NaBa2Sr2B3N6 (Fmmm)

This crystal was modelled from NaSr4B3N6 (Im-3m) by replacing 50% of the Sr by Pb in an ordered pattern, then replacing Pb by Ba.

Method
Our DFT code relaxed the cell in HSE06, with our DFT code's soft PAW datasets, plane waves to 420 eV, Gaussian smearing of 0.02 eV. A copy was also relaxed with r2SCAN (our DFT code), the machine-learned potential SevenNet-l3i5 and revTPSS (VASP).

Computing times, on virtual CPUs of a shared AMD EPYC server
Method | k-points | One run
HSE06 (our DFT code) | 5×5×5 | 56 s on 4 CPUs
HSE06 (VASP) | 3×3×3 | not given
r2SCAN (our DFT code) | 5×5×5 | 65 s on 1 CPU
revTPSS (VASP) | 5×5×5 | not given
LMBJ (VASP) | 5×5×5 | not given
HSE12 (our DFT code) | 3×3×3 | 64 s on 1 CPU
SevenNet-l3i5 | n/a | under 1 s on 1 CPU
One run is the wall time to compute the 14-atom cell from scratch, at fixed geometry with those k-points, plus any analysis of its bands, orbitals and charges, which differs between methods. Semilocal runs correct the energies, forces and stresses of HSE06 (VASP) and HSE12 (our DFT code) for a coarse k-mesh, and a single run's time leaves them out.

Structure
{"space_group": "Fmmm (No. 69)", "abc_angstrom": [7.704, 10.575, 11.236], "angles": [90, 90, 90], "sites": [["B", "4b", 0, 0, 0.5], ["B", "8c", 0, 0.25, 0.25], ["N", "8g", 0.3259, 0, 0], ["N", "16m", 0, 0.1744, 0.1543], ["Na", "4a", 0, 0, 0], ["Ba", "8d", 0.25, 0, 0.25], ["Sr", "8e", 0.25, 0.25, 0]]}

Ba has 6 N at 2.87 Å; Na has 6 N at 2.51 to 2.53 Å; Sr has 6 N at 2.71 Å.

Properties
Property | HSE06 | r2SCAN | SevenNet-l3i5 | revTPSS
Band gap (eV) | 3.22 | 2.61 | n/a | 2.17
Formation energy (eV/atom) | −1.059 | −1.223 | −1.066 | −1.051
Volume per atom (Å³) | 16.35 | 16.36 | 16.76 | 16.38
Bulk modulus (GPa) | n/a | n/a | 68 | n/a
Harmonic-mean electron mass (m_e) | 0.386 | 0.412 | n/a | 0.383
Harmonic-mean hole mass (m_e) | 0.76 | 0.81 | n/a | 0.78

In HSE06 the gap is indirect. LMBJ in the program VASP disagrees on the harmonic-mean electron mass, giving 0.631 m_e.

Stability
At 0 K, PBEsol in our DFT code finds no imaginary vibration at the zone centre.